Relaxed structures: ZrSnSe4

In ZrSnSe4, every Se atom was replaced by S or Te. Each began in the structure of ZrSnSe4, and the atoms and the lattice relaxed within its symmetry.

ZrSnTe4 (P-3m1), relaxed in PBE+D3(BJ) (VASP):
{"group": "P-3m1", "cell": {"a": 3.999, "c": 12.949}, "sites": [["Sn", "1a", 0, 0, 0], ["Te", "2d", "1/3", "2/3", 0.3633], ["Te", "2d", "1/3", "2/3", 0.8599], ["Zr", "1b", 0, 0, 0.5]]}

ZrSnS4 (P-3m1), held on the lattice of ZrSnSe4, relaxed in PBE+D3(BJ) (VASP) (doubtful):
{"group": "P-3m1", "cell": {"a": 3.787, "c": 12.045}, "sites": [["S", "2d", "1/3", "2/3", 0.384], ["S", "2d", "1/3", "2/3", 0.88], ["Sn", "1a", 0, 0, 0], ["Zr", "1b", 0, 0, 0.5]]}
